Trigonal BeCd5Se6 from first principles

BeCd5Se6 was modelled from BeZn5Te6 (P3m1; itself made from ZnTe by substitution) by replacing Zn by Cd, then replacing Te by Se.

How was it computed?
HSE06: hybrid DFT (VASP), gave the structure
r2SCAN: meta-GGA DFT (VASP), relaxed for itself
SevenNet-l3i5: machine-learned potential, relaxed for itself

Computing times, on virtual CPUs of a shared AMD EPYC server
Method | k-points | One run
HSE06 (VASP) | 4×4×1 | 3.4 min on 12 CPUs
r2SCAN (VASP) | 8×8×2 | 4.3 min on 4 CPUs
MS0 (VASP) | 8×8×2 | 2.8 min on 4 CPUs
revTPSS (VASP) | 8×8×2 | 22 min on 4 CPUs
B1WC (VASP) | 5×5×1 | 3.5 min on 16 CPUs
SevenNet-l3i5 | n/a | under 1 s on 1 CPU
One run is the wall time to compute the 12-atom cell from scratch, at fixed geometry with those k-points, plus any analysis of its bands, orbitals and charges, which differs between methods. Semilocal runs correct the energies, forces and stresses of HSE06 (VASP) for a coarse k-mesh, and a single run's time leaves them out.

A machine-learned potential finds that this structure, once disturbed, distorts and gains at least 22 meV per atom. The HSE06 k-mesh is coarse, which can put its gap about 0.05 eV off.

Where are the atoms?
The crystal is trigonal (P3m1). Its primitive cell in extended XYZ format, in Å:
12
Lattice="0 -3.6613 2.1139 0 3.6613 2.1139 -21.0103 0 0" pbc="T T T"
Be -0.062 1.22 2.114
Cd -3.248 -1.22 2.114
Cd -6.887 1.22 2.114
Cd -10.525 -1.22 2.114
Cd -14.162 1.22 2.114
Cd -17.806 -1.22 2.114
Se -2.267 1.22 2.114
Se -5.891 -1.22 2.114
Se -9.529 1.22 2.114
Se -13.167 -1.22 2.114
Se -16.804 1.22 2.114
Se -20.46 -1.22 2.114

What does the calculation predict?
Property | HSE06 | r2SCAN | SevenNet-l3i5
Band gap (eV) | 1.68 | 1.20 | n/a
Formation energy (eV/atom) | −0.709 | −0.712 | −0.595
Volume per atom (Å³) | 27.10 | 27.04 | 27.95
Bulk modulus (GPa) | n/a | n/a | 47

In HSE06 the gap is direct; the valence edge is mainly Se p; the conduction edge is mainly Cd s and Se s. LDA in the program GPAW disagrees on the band gap, giving 0.46 eV. PBEsol in the program VASP disagrees on the band gap, giving 0.66 eV.

What is known of its stability?
At 0 K, SevenNet-l3i5 finds it unstable, with imaginary vibration in a supercell of 48 atoms (down to 43i cm⁻¹).